WPd2In (P4/mmm)

WPd2In was modelled from WIr2In (P4/mmm) by replacing Ir by Pd.

How was it computed?
The geometry is from PBEsol (our DFT code, 420 eV cutoff) under symmetry constraints. Values from the hybrid HSE06 (our DFT code) follow a separate relaxation.

Computing times, on virtual CPUs of a shared AMD EPYC server
Method | k-points | One run
PBEsol (our DFT code) | 12×12×5 | 20 s on 1 CPU
r2SCAN (our DFT code) | 12×12×5 | 27 s on 1 CPU
OFR2 (VASP) | 12×12×5 | not given
HSE06 (our DFT code) | 10×10×4 | 42 s on 2 CPUs
HSE12s+SOC (our DFT code) | 10×10×4 | 90 s on 8 CPUs
One run is the wall time to compute the 4-atom cell from scratch, at fixed geometry with those k-points, plus any analysis of its bands, orbitals and charges, which differs between methods.

The plasma energy is the unscreened one, from the bands' slopes on the Fermi surface, which was sampled on a fine grid of its own, and not on the k-mesh. It is not the plasmon's energy, which is shifted by transitions between bands. Among metals that have been measured, Drude fits to optical data mostly come within 10% of such values for simple and noble metals. They are up to about 40% lower for transition metals and their compounds, and lower still for strongly correlated ones. The mean over directions is a root mean square. Spin-orbit coupling can matter with W: in tests on metals with 5d elements, it lowered the plasma energy by 5% typically and 17% at most. The product ρλ of resistivity and mean free path follows from the Fermi surface alone, which was sampled on a fine grid of its own, and not on the k-mesh. It assumes one mean free path λ for all electrons, and gives neither ρ nor λ by itself. The smaller it is, the less resistivity a thin film's or wire's surfaces add. As a guide to real films it is rough: among metals that have been measured, fits to resistivity against thickness match it for some, and are larger for most, at times tenfold. The mean over directions is a harmonic one. Spin-orbit coupling can matter with W: in tests on W and Pt, it raised ρλ by 10 to 25%. HSE06 tends to make a metal's bands too wide and its moments too large, so a GGA is often nearer to measurement.

Where are the atoms?
The crystal is tetragonal (P4/mmm). Its primitive cell in POSCAR format:
WPd2In
1.0
2.8478 0 0
0 2.8478 0
0 0 7.8516
In W Pd
1 1 2
Direct
0.5 0.5 0.5
0.5 0.5 0
0 0 0.2378
0 0 0.7622

What is known of its stability?
At 0 K, PBEsol finds an imaginary vibration in a supercell of 576 atoms, which may only come from too few k-points, though PBEsol in the program VASP finds no imaginary vibration at the zone centre.

What does the calculation predict?
Method | Formation energy (eV/atom) | Volume per atom (Å³) | Drude plasma energy (mean over directions), in eV | Resistivity times mean free path, ρλ (mean over directions), in 10⁻¹⁶ Ω m²
PBEsol | −0.140 | 15.92 | 5.82 | 9.8
HSE06 | −0.161 | 16.06 | n/a | n/a

It has no band gap in PBEsol, and the states at the Fermi level are mainly W d and Pd d. It has none in HSE06 or HSE12s+SOC either.